Relaxed structures: AuTe2Cl

In AuTe2Cl at 1.5 GPa, every Te atom was replaced by O, P or I. Each began in the structure of AuTe2Cl, and the atoms and the lattice relaxed at 1.5 GPa within its symmetry.

AuTe2Cl (Cmcm), at 1.5 GPa, relaxed in r2SCAN (GPAW):
{"group": "Cmcm", "cell": {"a": 4.042, "b": 11.934, "c": 8.756}, "sites": [["Au", "4c", 0, 0.0882, 0.75], ["Cl", "4c", 0, 0.1629, 0.25], ["Te", "8f", 0, 0.3897, 0.05]]}

AuTe2Cl (Cmcm), at 1.5 GPa, relaxed in LDA (SIESTA):
{"group": "Cmcm", "cell": {"a": 4.033, "b": 11.326, "c": 8.412}, "sites": [["Au", "4c", 0, 0.102, 0.75], ["Cl", "4c", 0, 0.152, 0.25], ["Te", "8f", 0, 0.3801, 0.0408]]}

AuO2Cl (Cmcm), at 1.5 GPa, relaxed in PBE (VASP):
{"group": "Cmcm", "cell": {"a": 3.012, "b": 11.854, "c": 7.62}, "sites": [["Au", "4c", 0, 0.0579, 0.75], ["Cl", "4c", 0, 0.2057, 0.25], ["O", "8f", 0, 0.4349, 0.0766]]}

AuP2Cl (Cmcm), at 1.5 GPa, relaxed in PBE (VASP):
{"group": "Cmcm", "cell": {"a": 4.01, "b": 12.726, "c": 6.53}, "sites": [["Au", "4c", 0, 0.0935, 0.25], ["Cl", "4c", 0, 0.1804, 0.75], ["P", "8f", 0, 0.4178, 0.5447]]}

AuI2Cl (Cmcm), at 1.5 GPa, relaxed in PBE (VASP):
{"group": "Cmcm", "cell": {"a": 4.198, "b": 11.134, "c": 10.794}, "sites": [["Au", "4c", 0, 0.0347, 0.75], ["Cl", "4c", 0, 0.1896, 0.25], ["I", "8f", 0, 0.3937, 0.0725]]}

AuI2Cl (Cmcm), at 1.5 GPa, relaxed in r2SCAN (GPAW):
{"group": "Cmcm", "cell": {"a": 4.169, "b": 11.14, "c": 10.601}, "sites": [["Au", "4c", 0, 0.0375, 0.75], ["Cl", "4c", 0, 0.1864, 0.25], ["I", "8f", 0, 0.3912, 0.0678]]}
